Relaxed structures: SrTiO3

In SrTiO3, every Ti atom was replaced by Zr, Sn or Hf. Each began in the structure of SrTiO3, and the atoms and the lattice relaxed within its symmetry.

SrZrO3 (P4mm), unstable to distortion according to a learned potential, relaxed in PBEsol (VASP):
{"group": "P4mm", "cell": {"a": 4.118, "c": 4.187}, "sites": [["O", "1a", 0, 0, 0.566], ["O", "2c", 0, 0.5, 0.0375], ["Sr", "1b", 0.5, 0.5, 0.6329], ["Zr", "1a", 0, 0, 0.086]]}

SrHfO3 (P4mm), unstable to distortion according to a learned potential, relaxed in PBEsol (VASP):
{"group": "P4mm", "cell": {"a": 4.094, "c": 4.104}, "sites": [["Hf", "1a", 0, 0, 0.0766], ["O", "1a", 0, 0, 0.5697], ["O", "2c", 0, 0.5, 0.0573], ["Sr", "1b", 0.5, 0.5, 0.5989]]}

SrZrO3 (P4mm), held on the lattice of SrTiO3, relaxed in PBEsol (VASP):
{"group": "P4mm", "cell": {"a": 3.894, "c": 3.905}, "sites": [["O", "1a", 0, 0, 0.583], ["O", "2c", 0, 0.5, 0.0381], ["Sr", "1b", 0.5, 0.5, 0.604], ["Zr", "1a", 0, 0, 0.0969]]}
